Relaxed structures: ZrTiSi4

Films of ZrTiSi4 with (010) faces were cut to different thicknesses. Each has the bulk's composition, and bare surfaces. Indices refer to the conventional cell of the ordered crystal (Amm2). The in-plane lattice was held at the bulk's, and all atoms relaxed.

ZrTiSi4 (Amm2), relaxed in PBEsol:
{"group": "Amm2", "cell": {"a": 3.607, "b": 3.593, "c": 14.004}, "sites": [["Si", "2a", 0, 0, 0.452], ["Si", "2a", 0, 0, 0.7431], ["Si", "2b", 0.5, 0, 0.243], ["Si", "2b", 0.5, 0, 0.5652], ["Ti", "2a", 0, 0, 0.1021], ["Zr", "2b", 0.5, 0, 0.8945]]}

The (010) surface of ZrTiSi4 (Amm2), 3.6 Å film, relaxed in PBEsol:
12
Lattice="3.6069 0 0 0 14.004 0 0 0 14.7965" pbc="T T F"
Si 1.803 13.22 6.023
Si 0 0.762 6.077
Si 0 10.345 6.533
Si 1.803 3.764 6.803
Zr 1.803 8.316 6.872
Ti 0 5.606 7.146
Ti 0 12.608 7.651
Zr 1.803 1.314 7.924
Si 1.803 10.766 7.993
Si 0 3.343 8.263
Si 0 7.764 8.72
Si 1.803 6.218 8.773

The (010) surface of ZrTiSi4 (Amm2), 5.4 Å film, relaxed in PBEsol:
18
Lattice="3.6069 0 0 0 14.004 0 0 0 16.593" pbc="T T F"
Si 0 0.466 6.423
Si 1.803 12.913 6.357
Zr 1.803 8.486 6.493
Si 1.803 3.802 6.576
Ti 0 5.674 6.635
Si 0 10.596 6.564
Zr 1.803 1.465 8.296
Si 0 3.635 8.296
Si 1.803 6.127 8.296
Si 0 7.817 8.296
Si 1.803 10.566 8.296
Ti 0 12.552 8.296
Si 1.803 3.802 10.017
Ti 0 5.674 9.958
Si 0 10.596 10.029
Zr 1.803 8.486 10.1
Si 0 0.466 10.17
Si 1.803 12.913 10.236

The (010) surface of ZrTiSi4 (Amm2), 5.4 Å film, relaxed in r2SCAN:
18
Lattice="3.6138 0 0 0 14.2591 0 0 0 16.593" pbc="T T F"
Si 1.807 13.199 6.346
Si 0 0.437 6.445
Zr 1.807 8.637 6.497
Si 1.807 3.907 6.581
Ti 0 5.769 6.636
Si 0 10.751 6.576
Zr 1.807 1.538 8.296
Si 0 3.728 8.296
Si 1.807 6.257 8.296
Si 0 7.931 8.296
Si 1.807 10.741 8.296
Ti 0 12.738 8.296
Si 1.807 3.907 10.012
Ti 0 5.769 9.957
Si 0 10.751 10.017
Si 0 0.437 10.148
Zr 1.807 8.637 10.096
Si 1.807 13.199 10.247

The (010) surface of ZrTiSi4 (Amm2), 7.2 Å film, relaxed in PBEsol:
24
Lattice="3.6069 0 0 0 14.004 0 0 0 18.3895" pbc="T T F"
Si 0 0.343 6.228
Si 1.803 3.754 6.483
Si 1.803 12.818 6.458
Ti 0 5.651 6.607
Zr 1.803 8.585 6.581
Si 0 10.702 6.686
Zr 1.803 1.371 8.128
Si 0 3.566 8.133
Si 1.803 6.189 8.23
Si 0 7.828 8.329
Si 1.803 10.621 8.415
Ti 0 12.596 8.479
Ti 0 5.594 9.91
Si 1.803 3.619 9.974
Si 0 0.826 10.06
Si 1.803 13.191 10.159
Zr 1.803 8.373 10.261
Si 0 10.568 10.257
Si 0 3.7 11.703
Zr 1.803 1.583 11.808
Ti 0 12.653 11.782
Si 1.803 5.816 11.932
Si 1.803 10.756 11.907
Si 0 7.345 12.162

The (010) surface of ZrTiSi4 (Amm2), 7.2 Å film, relaxed in r2SCAN:
24
Lattice="3.6138 0 0 0 14.2591 0 0 0 18.3895" pbc="T T F"
Si 0 0.289 6.214
Si 1.807 13.057 6.421
Si 1.807 3.853 6.481
Ti 0 5.752 6.622
Zr 1.807 8.749 6.605
Si 0 10.886 6.694
Zr 1.807 1.415 8.099
Si 0 3.649 8.116
Si 1.807 6.333 8.246
Si 0 7.939 8.349
Si 1.807 10.821 8.406
Ti 0 12.812 8.465
Ti 0 5.683 9.924
Si 0 0.809 10.04
Si 1.807 3.691 9.984
Si 1.807 13.462 10.143
Zr 1.807 8.545 10.291
Si 0 10.778 10.273
Si 0 3.756 11.695
Zr 1.807 1.619 11.784
Ti 0 12.882 11.768
Si 1.807 10.983 11.908
Si 1.807 5.928 11.969
Si 0 7.418 12.175
